Fe4SiGe3 (Cm)

Fe4SiGe3 was built from FeGe (C2/m) by replacing 25% of the Ge by Si in an ordered pattern.

Method
The geometry is from PBEsol (Quantum ESPRESSO, 40 Ry cutoff) under symmetry constraints. Single-point runs followed with r2SCAN (VASP). Values from the machine-learned potential PET-OMat-S follow a separate relaxation.

Computing times, on virtual CPUs of a shared Intel Xeon server
Method | k-points | One run
PBEsol (Quantum ESPRESSO) | 11×11×8 | 11 min on 16 CPUs
r2SCAN (VASP) | 11×11×8 | not given
PET-OMat-S | n/a | under 1 s on 1 CPU
PBEsol+DMFT (w2dynamics) | 10×8×10 | not given
One run is the wall time to compute the 8-atom cell from scratch, at fixed geometry with those k-points, plus any analysis of its bands, orbitals and charges, which differs between methods. DMFT's k-points and times are for primitive cells, which can have fewer atoms, and one run covers its bands and all the iterations of its loop.

The spins were started parallel, and another order may lie lower.

Structure
{"space_group": "Cm (No. 8)", "abc_angstrom": [11.458, 3.855, 4.779], "angles": [90, 103.76, 90], "sites": [["Fe", "2a", 0.9972, 0, 0.9997], ["Fe", "2a", 0.9983, 0, 0.4949], ["Fe", "2a", 0.7945, 0, 0.6507], ["Fe", "2a", 0.208, 0, 0.3527], ["Si", "2a", 0.8138, 0, 0.1631], ["Ge", "2a", 0.1874, 0, 0.8444], ["Ge", "2a", 0.5723, 0, 0.2975], ["Ge", "2a", 0.4285, 0, 0.6971]]}

Stability
At 0 K, PET-OMat-S finds no imaginary vibration in a supercell of 64 atoms. Its PBEsol energy of mixing from FeGe and FeSi in the C2/m structure is +14 meV/atom.

Properties
Property | PBEsol | PET-OMat-S | r2SCAN
Formation energy (eV/atom) | −0.221 | −0.139 | n/a
Spin moment per atom (μB) | 0.64 | n/a | 0.97
Volume per atom (Å³) | 12.82 | 13.42 | n/a
Bulk modulus (GPa) | n/a | 122 | n/a

It has no band gap in PBEsol, and the states at the Fermi level are mainly Fe d. Dynamical mean-field theory (PBEsol+DMFT in w2dynamics; U = 6.6 eV and J = 0.82 eV on Fe d) describes the paramagnet at 600 K. Such results depend on U and J. The paramagnet is a metal whose quasiparticles are damped, so its mass enhancement is rough. It has a mass enhancement of 2.1 and unscreened d moments of up to 1.0 μB.